Crystal record: Co5Pt2 (C2/m)

Co5Pt2 was modelled from Co5Ni2 (C2/m) by replacing Ni by Pd, then replacing Pd by Pt.

How was it computed?
Structure relaxed by PBEsol in the program GPAW. Also run on that structure: r2SCAN (VASP). Relaxed separately: the machine-learned potential PET-OMat-S.

Computing times, on virtual CPUs of a shared Intel Xeon server
Method | k-points | One run
PBEsol (GPAW) | 11×11×7 | 6.7 min on 8 CPUs
r2SCAN (VASP) | 11×11×7 | not given
PET-OMat-S | n/a | under 1 s on 1 CPU
PBEsol+DMFT (w2dynamics) | 10×10×6 | not given
One run is the wall time to compute the 7-atom cell from scratch, at fixed geometry with those k-points, plus any analysis of its bands, orbitals and charges, which differs between methods. DMFT's k-points and times are for primitive cells, which can have fewer atoms, and one run covers its bands and all the iterations of its loop.

The density of states is a broadened average over interpolated bands, and can be 20% or more from the value at the Fermi level itself. The spins were started parallel, and another order may lie lower.

Where are the atoms?
The crystal is monoclinic (C2/m). Its primitive cell in fractional coordinates:
a, b, c = 4.448, 4.448, 5.767 Å; α, β, γ = 97.71°, 97.71°, 47.89°
Co 0 0 0
Co 0.1481 0.1481 0.4261
Co 0.8519 0.8519 0.5739
Co 0.2865 0.2865 0.8556
Co 0.7135 0.7135 0.1444
Pt 0.4266 0.4266 0.278
Pt 0.5734 0.5734 0.722

What does the calculation predict?
Property | PBEsol | PET-OMat-S | r2SCAN
Formation energy (eV/atom) | −0.039 | −0.059 | n/a
Spin moment per atom (μB) | 1.33 | n/a | 1.45
Volume per atom (Å³) | 11.96 | 12.34 | n/a
Bulk modulus (GPa) | n/a | 111 | n/a
Density of states at E_F (states/eV per atom) | 1.01 | n/a | 0.83

It has no band gap in PBEsol, and the states at the Fermi level are mainly Co d. The force field EAM disagrees on the bulk modulus, giving 200 GPa. Dynamical mean-field theory (PBEsol+DMFT in w2dynamics; U = 7.3 eV and J = 0.88 eV on Co d) describes the paramagnet at 600 K. Such results depend on U and J. The paramagnet is a Fermi liquid. It has a mass enhancement of 2.4 and unscreened d moments of up to 1.0 μB.

What is known of its stability?
At 0 K, PET-OMat-S finds no imaginary vibration in a supercell of 56 atoms.